Relaxed structures: MoPt2Cu

In MoPt2Cu, every Pt atom was replaced by Al, Ru or Rh. Each began in the structure of MoPt2Cu, and the atoms and the lattice relaxed within its symmetry.

MoPt2Cu (Pmmm), relaxed in PBEsol (our DFT code):
{"group": "Pmmm", "cell": {"a": 2.735, "b": 3.844, "c": 5.38}, "sites": [["Cu", "1c", 0, 0, 0.5], ["Mo", "1a", 0, 0, 0], ["Pt", "2t", 0.5, 0.5, 0.2507]]}

MoPt2Cu (Pmmm), relaxed in mBEEF (VASP):
{"group": "Pmmm", "cell": {"a": 2.712, "b": 3.841, "c": 5.341}, "sites": [["Cu", "1c", 0, 0, 0.5], ["Mo", "1a", 0, 0, 0], ["Pt", "2t", 0.5, 0.5, 0.2508]]}

MoPt2Cu (Pmmm), relaxed in r2SCAN+SOC (our DFT code):
{"group": "Pmmm", "cell": {"a": 2.748, "b": 3.86, "c": 5.409}, "sites": [["Cu", "1c", 0, 0, 0.5], ["Mo", "1a", 0, 0, 0], ["Pt", "2t", 0.5, 0.5, 0.2513]]}

MoPt2Cu (Pmmm), relaxed in HISS (our DFT code):
{"group": "Pmmm", "cell": {"a": 2.727, "b": 3.845, "c": 5.396}, "sites": [["Cu", "1c", 0, 0, 0.5], ["Mo", "1a", 0, 0, 0], ["Pt", "2t", 0.5, 0.5, 0.2494]]}

MoPt2Cu (Pmmm), relaxed in HSE06 (our DFT code):
{"group": "Pmmm", "cell": {"a": 2.739, "b": 3.854, "c": 5.408}, "sites": [["Cu", "1c", 0, 0, 0.5], ["Mo", "1a", 0, 0, 0], ["Pt", "2t", 0.5, 0.5, 0.2495]]}

MoAl2Cu (Pmmm), unstable to distortion according to a learned potential, relaxed in PBEsol (our DFT code):
{"group": "Pmmm", "cell": {"a": 2.777, "b": 3.463, "c": 5.805}, "sites": [["Al", "2t", 0.5, 0.5, 0.259], ["Cu", "1c", 0, 0, 0.5], ["Mo", "1a", 0, 0, 0]]}

MoAl2Cu (Pmmm), unstable to distortion according to a learned potential, relaxed in r2SCAN+SOC (our DFT code):
{"group": "Pmmm", "cell": {"a": 2.782, "b": 3.489, "c": 5.806}, "sites": [["Al", "2t", 0.5, 0.5, 0.2586], ["Cu", "1c", 0, 0, 0.5], ["Mo", "1a", 0, 0, 0]]}

MoAl2Cu (Pmmm), unstable to distortion according to a learned potential, relaxed in HISS (our DFT code):
{"group": "Pmmm", "cell": {"a": 2.785, "b": 3.537, "c": 5.734}, "sites": [["Al", "2t", 0.5, 0.5, 0.2504], ["Cu", "1c", 0, 0, 0.5], ["Mo", "1a", 0, 0, 0]]}

MoAl2Cu (Pmmm), unstable to distortion according to a learned potential, relaxed in HSE06 (our DFT code):
{"group": "Pmmm", "cell": {"a": 2.793, "b": 3.548, "c": 5.74}, "sites": [["Al", "2t", 0.5, 0.5, 0.2508], ["Cu", "1c", 0, 0, 0.5], ["Mo", "1a", 0, 0, 0]]}

MoRu2Cu (P4/mmm), unstable to distortion according to a learned potential, relaxed in PBEsol (our DFT code):
{"group": "P4/mmm", "cell": {"a": 3.093, "c": 5.627}, "sites": [["Cu", "1b", 0, 0, 0.5], ["Mo", "1a", 0, 0, 0], ["Ru", "2h", 0.5, 0.5, 0.261]]}

MoRu2Cu (started in P4/mmm), unstable to distortion according to a learned potential, relaxed in mBEEF (VASP):
{"group": "Pmmm", "cell": {"a": 3.094, "b": 3.099, "c": 5.621}, "sites": [["Cu", "1c", 0, 0, 0.5], ["Mo", "1a", 0, 0, 0], ["Ru", "2t", 0.5, 0.5, 0.259]]}

MoRu2Cu (started in P4/mmm), unstable to distortion according to a learned potential, relaxed in r2SCAN+SOC (our DFT code):
{"group": "Pmmm", "cell": {"a": 3.108, "b": 3.11, "c": 5.655}, "sites": [["Cu", "1c", 0, 0, 0.5], ["Mo", "1a", 0, 0, 0], ["Ru", "2t", 0.5, 0.5, 0.2601]]}

MoRu2Cu (started in P4/mmm), unstable to distortion according to a learned potential, relaxed in HISS (our DFT code):
{"group": "Pmmm", "cell": {"a": 3.081, "b": 3.086, "c": 5.641}, "sites": [["Cu", "1c", 0, 0, 0.5], ["Mo", "1a", 0, 0, 0], ["Ru", "2t", 0.5, 0.5, 0.2538]]}

MoRu2Cu (started in P4/mmm), unstable to distortion according to a learned potential, relaxed in HSE06 (our DFT code):
{"group": "Pmmm", "cell": {"a": 3.091, "b": 3.1, "c": 5.649}, "sites": [["Cu", "1c", 0, 0, 0.5], ["Mo", "1a", 0, 0, 0], ["Ru", "2t", 0.5, 0.5, 0.2555]]}

MoRh2Cu (Pmmm), relaxed in PBEsol (our DFT code):
{"group": "Pmmm", "cell": {"a": 2.73, "b": 3.628, "c": 5.425}, "sites": [["Cu", "1c", 0, 0, 0.5], ["Mo", "1a", 0, 0, 0], ["Rh", "2t", 0.5, 0.5, 0.2567]]}

MoRh2Cu (Pmmm), relaxed in mBEEF (VASP):
{"group": "Pmmm", "cell": {"a": 2.722, "b": 3.628, "c": 5.444}, "sites": [["Cu", "1c", 0, 0, 0.5], ["Mo", "1a", 0, 0, 0], ["Rh", "2t", 0.5, 0.5, 0.2563]]}

MoRh2Cu (Pmmm), relaxed in r2SCAN+SOC (our DFT code):
{"group": "Pmmm", "cell": {"a": 2.746, "b": 3.632, "c": 5.471}, "sites": [["Cu", "1c", 0, 0, 0.5], ["Mo", "1a", 0, 0, 0], ["Rh", "2t", 0.5, 0.5, 0.257]]}

MoRh2Cu (Pmmm), relaxed in HISS (our DFT code):
{"group": "Pmmm", "cell": {"a": 2.719, "b": 3.592, "c": 5.487}, "sites": [["Cu", "1c", 0, 0, 0.5], ["Mo", "1a", 0, 0, 0], ["Rh", "2t", 0.5, 0.5, 0.2543]]}

MoRh2Cu (Pmmm), relaxed in HSE06 (our DFT code):
{"group": "Pmmm", "cell": {"a": 2.732, "b": 3.61, "c": 5.483}, "sites": [["Cu", "1c", 0, 0, 0.5], ["Mo", "1a", 0, 0, 0], ["Rh", "2t", 0.5, 0.5, 0.2548]]}

MoAl2Cu (Pmmm), held on the lattice of MoPt2Cu, relaxed in r2SCAN (our DFT code):
{"group": "Pmmm", "cell": {"a": 2.749, "b": 3.864, "c": 5.41}, "sites": [["Al", "2t", 0.5, 0.5, 0.2509], ["Cu", "1c", 0, 0, 0.5], ["Mo", "1a", 0, 0, 0]]}

MoAl2Cu (Pmmm), held on the lattice of MoPt2Cu, relaxed in PBEsol (our DFT code):
{"group": "Pmmm", "cell": {"a": 2.735, "b": 3.844, "c": 5.38}, "sites": [["Al", "2t", 0.5, 0.5, 0.251], ["Cu", "1c", 0, 0, 0.5], ["Mo", "1a", 0, 0, 0]]}

MoAl2Cu (Pmmm), held on the lattice of MoPt2Cu, relaxed in mBEEF (VASP):
{"group": "Pmmm", "cell": {"a": 2.712, "b": 3.841, "c": 5.341}, "sites": [["Al", "2t", 0.5, 0.5, 0.2513], ["Cu", "1c", 0, 0, 0.5], ["Mo", "1a", 0, 0, 0]]}

MoAl2Cu (Pmmm), held on the lattice of MoPt2Cu, relaxed in r2SCAN+SOC (our DFT code):
{"group": "Pmmm", "cell": {"a": 2.748, "b": 3.86, "c": 5.409}, "sites": [["Al", "2t", 0.5, 0.5, 0.2509], ["Cu", "1c", 0, 0, 0.5], ["Mo", "1a", 0, 0, 0]]}

MoAl2Cu (Pmmm), held on the lattice of MoPt2Cu, relaxed in HISS (our DFT code):
{"group": "Pmmm", "cell": {"a": 2.728, "b": 3.843, "c": 5.396}, "sites": [["Al", "2t", 0.5, 0.5, 0.2485], ["Cu", "1c", 0, 0, 0.5], ["Mo", "1a", 0, 0, 0]]}

MoAl2Cu (Pmmm), held on the lattice of MoPt2Cu, relaxed in HSE06 (our DFT code):
{"group": "Pmmm", "cell": {"a": 2.739, "b": 3.853, "c": 5.409}, "sites": [["Al", "2t", 0.5, 0.5, 0.2496], ["Cu", "1c", 0, 0, 0.5], ["Mo", "1a", 0, 0, 0]]}
